Relaxed structures: Hf2ZrW3C6

One point defect at a time was put into Hf2ZrW3C6: Zr-on-Hf antisite; W vacancy (site 2 of 2). The perfect cell has 24 atoms. Its lattice was held, and the atoms relaxed.

Hf2ZrW3C6 (C2/m), relaxed in r2SCAN:
{"group": "C2/m", "cell": {"a": 16.485, "b": 3.173, "c": 5.513, "beta": 109.4}, "sites": [["C", "4i", 0.0825, 0, 0.7354], ["C", "4i", 0.0861, 0.5, 0.2664], ["C", "4i", 0.2488, 0.5, 0.7381], ["Hf", "4i", 0.1667, 0.5, 0.999], ["W", "2d", 0, 0.5, 0.5], ["W", "4i", 0.1672, 0, 0.5], ["Zr", "2a", 0, 0, 0]]}

Hf2ZrW3C6 (C2/m), relaxed in PBEsol:
{"group": "C2/m", "cell": {"a": 16.385, "b": 3.155, "c": 5.481, "beta": 109.39}, "sites": [["C", "4i", 0.0823, 0, 0.7352], ["C", "4i", 0.086, 0.5, 0.2664], ["C", "4i", 0.2488, 0.5, 0.7377], ["Hf", "4i", 0.1667, 0.5, 0.9991], ["W", "2d", 0, 0.5, 0.5], ["W", "4i", 0.1673, 0, 0.5], ["Zr", "2a", 0, 0, 0]]}

A neutral Zr-on-Hf antisite in Hf2ZrW3C6 (C2/m), 24-atom cell, relaxed in r2SCAN:
24
Lattice="0 6.3459 0 1.8312 -3.1729 -5.2 -8.2424 -1.5865 -0.0006" pbc="T T T"
Zr -6.412 -1.585 -5.196
Hf -0.918 1.586 -5.193
Zr 1.829 3.172 -5.198
C -5.493 -3.173 -3.802
C -2.742 -1.575 -3.832
C -5.478 0 -3.817
C -0.013 0 -3.825
C -2.743 1.575 -3.826
C -0.015 3.173 -3.828
W -4.565 -1.58 -2.6
W 0.902 -1.59 -2.601
W -7.325 0.003 -2.598
W -1.837 -0.007 -2.6
W -4.572 1.58 -2.602
W -1.836 3.18 -2.6
C -6.406 -1.597 -1.388
C -3.648 -0.001 -1.369
C -6.406 1.597 -1.385
C -0.929 1.588 -1.386
C -3.661 3.174 -1.365
C -0.932 4.758 -1.379
Zr -5.492 0 -0.003
Hf -2.749 1.587 -0.002
Hf -5.492 3.173 -0.01

A neutral Zr-on-Hf antisite in Hf2ZrW3C6 (C2/m), 24-atom cell, relaxed in PBEsol:
24
Lattice="0 6.3092 0 1.8201 -3.1546 -5.1701 -8.1923 -1.5773 -0.0007" pbc="T T T"
Zr -6.373 -1.576 -5.166
Hf -0.912 -1.577 -5.167
Hf -0.912 1.577 -5.169
Zr 1.819 3.154 -5.169
C -5.46 -3.155 -3.785
C -2.726 -1.568 -3.804
C -5.448 0.001 -3.791
C -0.011 0.002 -3.8
C -2.727 1.568 -3.807
C -0.014 3.153 -3.805
W -4.54 -1.577 -2.586
W -1.825 0.004 -2.585
W -4.542 1.577 -2.586
W 0.905 1.582 -2.584
W -1.826 3.151 -2.586
W 0.904 4.727 -2.586
C -6.368 -1.587 -1.381
C -3.628 0 -1.365
C -6.367 1.587 -1.377
C -0.921 1.579 -1.374
C -3.639 3.154 -1.358
C -0.924 4.73 -1.378
Zr -5.46 0 -0.005
Hf -5.459 3.155 -0.006

A neutral W vacancy (site 2 of 2) in Hf2ZrW3C6 (C2/m), 24-atom cell, relaxed in r2SCAN:
23
Lattice="0 6.3459 0 1.8312 -3.1729 -5.2 -8.2424 -1.5865 -0.0006" pbc="T T T"
Hf -0.92 -1.587 -5.196
Hf -0.921 1.587 -5.199
Zr 1.799 -0.007 -5.145
Zr -6.353 1.591 -5.06
C -2.795 -1.531 -3.882
C -2.783 1.535 -3.879
C -5.426 -3.164 -3.806
C -5.439 -0.01 -3.776
C -0.034 -0.003 -3.814
C 0.018 3.175 -3.82
W -4.399 -1.61 -2.692
W -4.361 1.617 -2.669
W -1.82 0.002 -2.588
W 0.743 1.605 -2.519
W 0.711 4.735 -2.534
C -6.448 -1.577 -1.412
C -3.64 0.003 -1.377
C -6.452 1.578 -1.391
C -3.699 3.17 -1.361
C -0.89 1.529 -1.341
C -0.899 4.811 -1.345
Hf -5.462 0.007 -0.065
Hf -5.549 3.167 -0.136

A neutral W vacancy (site 2 of 2) in Hf2ZrW3C6 (C2/m), 24-atom cell, relaxed in PBEsol:
23
Lattice="0 6.3092 0 1.8201 -3.1546 -5.1701 -8.1923 -1.5773 -0.0007" pbc="T T T"
Hf -0.914 -1.578 -5.167
Hf -0.914 1.578 -5.169
Zr 1.787 -0.005 -5.145
Zr -6.318 1.583 -5.074
C -5.421 -3.148 -3.782
C -2.769 -1.528 -3.836
C -5.429 -0.007 -3.762
C -0.027 -0.002 -3.797
C -2.762 1.532 -3.836
C 0.015 3.157 -3.796
W -4.425 -1.603 -2.648
W -1.816 0 -2.579
W -4.387 1.605 -2.634
W 0.79 1.6 -2.528
W 0.757 4.708 -2.539
C -6.386 -1.57 -1.398
C -3.623 0.002 -1.366
C -0.888 1.528 -1.355
C -6.389 1.57 -1.385
C -3.672 3.152 -1.358
C -0.894 4.776 -1.356
Hf -5.512 3.148 -0.096
Hf -5.427 0.006 -0.03
